Relaxed structures: WTiSe3Te

In WTiSe3Te, every Ti atom was replaced by Sn or Hf. Each began in the structure of WTiSe3Te, and the atoms and the lattice relaxed within its symmetry.

WTiSe3Te (P3m1), relaxed in r2SCAN+rVV10:
{"group": "P3m1", "cell": {"a": 3.416, "c": 26.702}, "sites": [["Se", "1a", 0, 0, 0.184], ["Se", "1a", 0, 0, 0.3058], ["Se", "1b", "1/3", "2/3", 0.0637], ["Se", "1b", "1/3", "2/3", 0.4262], ["Se", "1b", "1/3", "2/3", 0.5472], ["Se", "1b", "1/3", "2/3", 0.9419], ["Te", "1a", 0, 0, 0.6729], ["Te", "1a", 0, 0, 0.8148], ["Ti", "1a", 0, 0, 0.4866], ["Ti", "1b", "1/3", "2/3", 0.7438], ["W", "1a", 0, 0, 0.0028], ["W", "1b", "1/3", "2/3", 0.2449]]}

WSnSe3Te (P3m1), unstable to distortion according to a learned potential, relaxed in rVV10:
{"group": "P3m1", "cell": {"a": 3.479, "c": 28.679}, "sites": [["Se", "1a", 0, 0, 0.1836], ["Se", "1a", 0, 0, 0.2988], ["Se", "1b", "1/3", "2/3", 0.0734], ["Se", "1b", "1/3", "2/3", 0.4091], ["Se", "1b", "1/3", "2/3", 0.5429], ["Se", "1b", "1/3", "2/3", 0.9582], ["Sn", "1a", 0, 0, 0.4755], ["Sn", "1b", "1/3", "2/3", 0.7449], ["Te", "1a", 0, 0, 0.6528], ["Te", "1a", 0, 0, 0.8386], ["W", "1a", 0, 0, 0.0158], ["W", "1b", "1/3", "2/3", 0.2412]]}

WSnSe3Te (P3m1), unstable to distortion according to a learned potential, relaxed in r2SCAN+rVV10:
{"group": "P3m1", "cell": {"a": 3.436, "c": 28.348}, "sites": [["Se", "1a", 0, 0, 0.1856], ["Se", "1a", 0, 0, 0.2998], ["Se", "1b", "1/3", "2/3", 0.0723], ["Se", "1b", "1/3", "2/3", 0.4121], ["Se", "1b", "1/3", "2/3", 0.5387], ["Se", "1b", "1/3", "2/3", 0.9581], ["Sn", "1a", 0, 0, 0.4752], ["Sn", "1b", "1/3", "2/3", 0.7445], ["Te", "1a", 0, 0, 0.6546], ["Te", "1a", 0, 0, 0.8359], ["W", "1a", 0, 0, 0.0152], ["W", "1b", "1/3", "2/3", 0.2427]]}

WHfSe3Te (P3m1), relaxed in r2SCAN+rVV10:
{"group": "P3m1", "cell": {"a": 3.497, "c": 26.864}, "sites": [["Hf", "1a", 0, 0, 0.4848], ["Hf", "1b", "1/3", "2/3", 0.7461], ["Se", "1a", 0, 0, 0.1832], ["Se", "1a", 0, 0, 0.3023], ["Se", "1b", "1/3", "2/3", 0.064], ["Se", "1b", "1/3", "2/3", 0.4215], ["Se", "1b", "1/3", "2/3", 0.5485], ["Se", "1b", "1/3", "2/3", 0.9448], ["Te", "1a", 0, 0, 0.672], ["Te", "1a", 0, 0, 0.8204], ["W", "1a", 0, 0, 0.0044], ["W", "1b", "1/3", "2/3", 0.2427]]}

WHfSe3Te (P3m1), held on the lattice of WTiSe3Te, relaxed in rVV10:
{"group": "P3m1", "cell": {"a": 3.462, "c": 26.789}, "sites": [["Hf", "1a", 0, 0, 0.4826], ["Hf", "1b", "1/3", "2/3", 0.7458], ["Se", "1a", 0, 0, 0.1814], ["Se", "1a", 0, 0, 0.3048], ["Se", "1b", "1/3", "2/3", 0.0685], ["Se", "1b", "1/3", "2/3", 0.4173], ["Se", "1b", "1/3", "2/3", 0.5483], ["Se", "1b", "1/3", "2/3", 0.9451], ["Te", "1a", 0, 0, 0.6658], ["Te", "1a", 0, 0, 0.8253], ["W", "1a", 0, 0, 0.0067], ["W", "1b", "1/3", "2/3", 0.2431]]}

WHfSe3Te (P3m1), held on the lattice of WTiSe3Te, relaxed in r2SCAN+rVV10:
{"group": "P3m1", "cell": {"a": 3.415, "c": 26.694}, "sites": [["Hf", "1a", 0, 0, 0.483], ["Hf", "1b", "1/3", "2/3", 0.7459], ["Se", "1a", 0, 0, 0.1822], ["Se", "1a", 0, 0, 0.3037], ["Se", "1b", "1/3", "2/3", 0.0671], ["Se", "1b", "1/3", "2/3", 0.4186], ["Se", "1b", "1/3", "2/3", 0.5478], ["Se", "1b", "1/3", "2/3", 0.9455], ["Te", "1a", 0, 0, 0.6674], ["Te", "1a", 0, 0, 0.8241], ["W", "1a", 0, 0, 0.0063], ["W", "1b", "1/3", "2/3", 0.243]]}
